Relaxed structures: MgLa2Cu4Si3

In MgLa2Cu4Si3, one Mg atom in 4 was replaced by Ca, In or Hg. All runs used one cell of 40 atoms, in which the atoms and the lattice relaxed.

MgLa2Cu4Si3 (P-4m2), relaxed in r2SCAN:
{"group": "P-4m2", "cell": {"a": 4.19, "c": 10.135}, "sites": [["Cu", "1c", 0.5, 0.5, 0.5], ["Cu", "1d", 0, 0, 0.5], ["Cu", "2g", 0, 0.5, 0.1396], ["La", "2g", 0, 0.5, 0.7343], ["Mg", "1a", 0, 0, 0], ["Si", "1b", 0.5, 0.5, 0], ["Si", "2g", 0, 0.5, 0.3748]]}

MgLa2Cu4Si3 (P-4m2), relaxed in PBEsol:
{"group": "P-4m2", "cell": {"a": 4.155, "c": 10.03}, "sites": [["Cu", "1c", 0.5, 0.5, 0.5], ["Cu", "1d", 0, 0, 0.5], ["Cu", "2g", 0, 0.5, 0.1399], ["La", "2g", 0, 0.5, 0.7348], ["Mg", "1a", 0, 0, 0], ["Si", "1b", 0.5, 0.5, 0], ["Si", "2g", 0, 0.5, 0.3748]]}

MgLa2Cu4Si3 (P-4m2), relaxed in HSE06:
{"group": "P-4m2", "cell": {"a": 4.206, "c": 10.168}, "sites": [["Cu", "1c", 0.5, 0.5, 0.5], ["Cu", "1d", 0, 0, 0.5], ["Cu", "2g", 0, 0.5, 0.139], ["La", "2g", 0, 0.5, 0.7326], ["Mg", "1a", 0, 0, 0], ["Si", "1b", 0.5, 0.5, 0], ["Si", "2g", 0, 0.5, 0.3737]]}

MgLa2Cu4Si3 (P-4m2), relaxed in HISS:
{"group": "P-4m2", "cell": {"a": 4.203, "c": 10.152}, "sites": [["Cu", "1c", 0.5, 0.5, 0.5], ["Cu", "1d", 0, 0, 0.5], ["Cu", "2g", 0, 0.5, 0.1388], ["La", "2g", 0, 0.5, 0.7322], ["Mg", "1a", 0, 0, 0], ["Si", "1b", 0.5, 0.5, 0], ["Si", "2g", 0, 0.5, 0.3737]]}

Ca substituting for Mg in MgLa2Cu4Si3 (P-4m2), 1 in 4, relaxed in r2SCAN:
{"group": "I-4m2", "cell": {"a": 8.414, "c": 20.392}, "sites": [["Ca", "2a", 0, 0, 0], ["Cu", "2c", 0, 0.5, 0.25], ["Cu", "2d", 0, 0.5, 0.75], ["Cu", "4e", 0, 0, 0.2497], ["Cu", "8h", 0.2496, 0.2504, 0.25], ["Cu", "8i", 0, 0.2472, 0.571], ["Cu", "8i", 0, 0.2642, 0.0728], ["La", "8i", 0, 0.2489, 0.3661], ["La", "8i", 0, 0.2535, 0.8649], ["Mg", "2b", 0, 0, 0.5], ["Mg", "4f", 0, 0.5, 0.5028], ["Si", "8g", 0.2448, 0.2448, 0.5], ["Si", "8i", 0, 0.2487, 0.1883], ["Si", "8i", 0, 0.2502, 0.688]]}

Ca substituting for Mg in MgLa2Cu4Si3 (P-4m2), 1 in 4, relaxed in PBEsol:
{"group": "I-4m2", "cell": {"a": 8.341, "c": 20.166}, "sites": [["Ca", "2a", 0, 0, 0], ["Cu", "2c", 0, 0.5, 0.25], ["Cu", "2d", 0, 0.5, 0.75], ["Cu", "4e", 0, 0, 0.2498], ["Cu", "8h", 0.2499, 0.2501, 0.25], ["Cu", "8i", 0, 0.2472, 0.5711], ["Cu", "8i", 0, 0.2634, 0.0726], ["La", "8i", 0, 0.2492, 0.3664], ["La", "8i", 0, 0.2529, 0.8656], ["Mg", "2b", 0, 0, 0.5], ["Mg", "4f", 0, 0.5, 0.5029], ["Si", "8g", 0.2453, 0.2453, 0.5], ["Si", "8i", 0, 0.249, 0.1885], ["Si", "8i", 0, 0.2502, 0.688]]}

Ca substituting for Mg in MgLa2Cu4Si3 (P-4m2), 1 in 4, relaxed in HSE06:
{"group": "I-4m2", "cell": {"a": 8.444, "c": 20.516}, "sites": [["Ca", "2a", 0, 0, 0], ["Cu", "2c", 0, 0.5, 0.25], ["Cu", "2d", 0, 0.5, 0.75], ["Cu", "4e", 0, 0, 0.2499], ["Cu", "8h", 0.2492, 0.2508, 0.25], ["Cu", "8i", 0, 0.247, 0.5711], ["Cu", "8i", 0, 0.265, 0.0727], ["La", "8i", 0, 0.2485, 0.365], ["La", "8i", 0, 0.2536, 0.8634], ["Mg", "2b", 0, 0, 0.5], ["Mg", "4f", 0, 0.5, 0.5035], ["Si", "8g", 0.2444, 0.2444, 0.5], ["Si", "8i", 0, 0.2486, 0.1877], ["Si", "8i", 0, 0.2503, 0.6876]]}

Ca substituting for Mg in MgLa2Cu4Si3 (P-4m2), 1 in 4, relaxed in HISS:
{"group": "I-4m2", "cell": {"a": 8.437, "c": 20.495}, "sites": [["Ca", "2a", 0, 0, 0], ["Cu", "2c", 0, 0.5, 0.25], ["Cu", "2d", 0, 0.5, 0.75], ["Cu", "4e", 0, 0, 0.2498], ["Cu", "8h", 0.249, 0.251, 0.25], ["Cu", "8i", 0, 0.2469, 0.5711], ["Cu", "8i", 0, 0.2648, 0.0725], ["La", "8i", 0, 0.2483, 0.3647], ["La", "8i", 0, 0.2537, 0.863], ["Mg", "2b", 0, 0, 0.5], ["Mg", "4f", 0, 0.5, 0.5036], ["Si", "8g", 0.2443, 0.2443, 0.5], ["Si", "8i", 0, 0.2485, 0.1876], ["Si", "8i", 0, 0.2503, 0.6876]]}

In substituting for Mg in MgLa2Cu4Si3 (P-4m2), 1 in 4, relaxed in r2SCAN:
{"group": "I-4m2", "cell": {"a": 8.381, "c": 20.353}, "sites": [["Cu", "2c", 0, 0.5, 0.25], ["Cu", "2d", 0, 0.5, 0.75], ["Cu", "4e", 0, 0, 0.2501], ["Cu", "8h", 0.2494, 0.2506, 0.75], ["Cu", "8i", 0, 0.2501, 0.0711], ["Cu", "8i", 0, 0.2506, 0.5704], ["In", "2a", 0, 0, 0], ["La", "8i", 0, 0.2483, 0.8673], ["La", "8i", 0, 0.2502, 0.3664], ["Mg", "2b", 0, 0, 0.5], ["Mg", "4f", 0, 0.5, 0.0008], ["Si", "8g", 0.2455, 0.2455, 0.5], ["Si", "8i", 0, 0.2504, 0.6877], ["Si", "8i", 0, 0.2512, 0.1882]]}

In substituting for Mg in MgLa2Cu4Si3 (P-4m2), 1 in 4, relaxed in PBEsol:
{"group": "I-4m2", "cell": {"a": 8.31, "c": 20.151}, "sites": [["Cu", "2c", 0, 0.5, 0.25], ["Cu", "2d", 0, 0.5, 0.75], ["Cu", "4e", 0, 0, 0.2501], ["Cu", "8h", 0.2495, 0.2505, 0.75], ["Cu", "8i", 0, 0.2501, 0.0713], ["Cu", "8i", 0, 0.2507, 0.5706], ["In", "2a", 0, 0, 0], ["La", "8i", 0, 0.2483, 0.8675], ["La", "8i", 0, 0.2501, 0.3667], ["Mg", "2b", 0, 0, 0.5], ["Mg", "4f", 0, 0.5, 0.0008], ["Si", "8g", 0.2461, 0.2461, 0.5], ["Si", "8i", 0, 0.2504, 0.6876], ["Si", "8i", 0, 0.2511, 0.1882]]}

In substituting for Mg in MgLa2Cu4Si3 (P-4m2), 1 in 4, relaxed in HSE06:
{"group": "I-4m2", "cell": {"a": 8.407, "c": 20.447}, "sites": [["Cu", "2c", 0, 0.5, 0.25], ["Cu", "2d", 0, 0.5, 0.75], ["Cu", "4e", 0, 0, 0.25], ["Cu", "8h", 0.2492, 0.2508, 0.75], ["Cu", "8i", 0, 0.2496, 0.0712], ["Cu", "8i", 0, 0.2511, 0.5702], ["In", "2a", 0, 0, 0], ["La", "8i", 0, 0.2476, 0.8667], ["La", "8i", 0, 0.25, 0.3654], ["Mg", "2b", 0, 0, 0.5], ["Mg", "4f", 0, 0.5, 0.0011], ["Si", "8g", 0.2464, 0.2464, 0.5], ["Si", "8i", 0, 0.2501, 0.6871], ["Si", "8i", 0, 0.2516, 0.188]]}

In substituting for Mg in MgLa2Cu4Si3 (P-4m2), 1 in 4, relaxed in HISS:
{"group": "I-4m2", "cell": {"a": 8.397, "c": 20.422}, "sites": [["Cu", "2c", 0, 0.5, 0.25], ["Cu", "2d", 0, 0.5, 0.75], ["Cu", "4e", 0, 0, 0.25], ["Cu", "8h", 0.2491, 0.2509, 0.75], ["Cu", "8i", 0, 0.2491, 0.0712], ["Cu", "8i", 0, 0.2513, 0.5701], ["In", "2a", 0, 0, 0], ["La", "8i", 0, 0.2474, 0.8666], ["La", "8i", 0, 0.2501, 0.3652], ["Mg", "2b", 0, 0, 0.5], ["Mg", "4f", 0, 0.5, 0.0014], ["Si", "8g", 0.2467, 0.2467, 0.5], ["Si", "8i", 0, 0.2501, 0.6871], ["Si", "8i", 0, 0.2518, 0.1881]]}

Hg substituting for Mg in MgLa2Cu4Si3 (P-4m2), 1 in 4, relaxed in r2SCAN:
{"group": "I-4m2", "cell": {"a": 8.401, "c": 20.241}, "sites": [["Cu", "2c", 0, 0.5, 0.25], ["Cu", "2d", 0, 0.5, 0.75], ["Cu", "4e", 0, 0, 0.2498], ["Cu", "8h", 0.2494, 0.2506, 0.75], ["Cu", "8i", 0, 0.2498, 0.5703], ["Cu", "8i", 0, 0.2524, 0.07], ["Hg", "2a", 0, 0, 0], ["La", "8i", 0, 0.2485, 0.868], ["La", "8i", 0, 0.2501, 0.3667], ["Mg", "2b", 0, 0, 0.5], ["Mg", "4f", 0, 0.5, 0.5002], ["Si", "8g", 0.2439, 0.2439, 0.5], ["Si", "8i", 0, 0.2504, 0.6876], ["Si", "8i", 0, 0.2505, 0.1877]]}

Hg substituting for Mg in MgLa2Cu4Si3 (P-4m2), 1 in 4, relaxed in PBEsol:
{"group": "I-4m2", "cell": {"a": 8.324, "c": 20.059}, "sites": [["Cu", "2c", 0, 0.5, 0.25], ["Cu", "2d", 0, 0.5, 0.75], ["Cu", "4e", 0, 0, 0.2499], ["Cu", "8h", 0.2494, 0.2506, 0.75], ["Cu", "8i", 0, 0.2502, 0.5704], ["Cu", "8i", 0, 0.2523, 0.0706], ["Hg", "2a", 0, 0, 0], ["La", "8i", 0, 0.2481, 0.8682], ["La", "8i", 0, 0.25, 0.367], ["Mg", "2b", 0, 0, 0.5], ["Mg", "4f", 0, 0.5, 0], ["Si", "8g", 0.2455, 0.2455, 0.5], ["Si", "8i", 0, 0.2504, 0.6876], ["Si", "8i", 0, 0.2507, 0.1878]]}

Hg substituting for Mg in MgLa2Cu4Si3 (P-4m2), 1 in 4, relaxed in HSE06:
{"group": "I-4m2", "cell": {"a": 8.43, "c": 20.321}, "sites": [["Cu", "2c", 0, 0.5, 0.25], ["Cu", "2d", 0, 0.5, 0.75], ["Cu", "4e", 0, 0, 0.2498], ["Cu", "8h", 0.2494, 0.2506, 0.75], ["Cu", "8i", 0, 0.2502, 0.5701], ["Cu", "8i", 0, 0.2526, 0.0699], ["Hg", "2a", 0, 0, 0], ["La", "8i", 0, 0.2482, 0.8672], ["La", "8i", 0, 0.2499, 0.3659], ["Mg", "2b", 0, 0, 0.5], ["Mg", "4f", 0, 0.5, 0.5001], ["Si", "8g", 0.2449, 0.2449, 0.5], ["Si", "8i", 0, 0.2503, 0.6872], ["Si", "8i", 0, 0.2509, 0.1872]]}

Hg substituting for Mg in MgLa2Cu4Si3 (P-4m2), 1 in 4, relaxed in HISS:
{"group": "I-4m2", "cell": {"a": 8.422, "c": 20.292}, "sites": [["Cu", "2c", 0, 0.5, 0.25], ["Cu", "2d", 0, 0.5, 0.75], ["Cu", "4e", 0, 0, 0.2498], ["Cu", "8h", 0.2493, 0.2507, 0.75], ["Cu", "8i", 0, 0.2503, 0.57], ["Cu", "8i", 0, 0.2525, 0.0699], ["Hg", "2a", 0, 0, 0], ["La", "8i", 0, 0.248, 0.867], ["La", "8i", 0, 0.2499, 0.3656], ["Mg", "2b", 0, 0, 0.5], ["Mg", "4f", 0, 0.5, 0], ["Si", "8g", 0.2451, 0.2451, 0.5], ["Si", "8i", 0, 0.2503, 0.6872], ["Si", "8i", 0, 0.251, 0.1873]]}
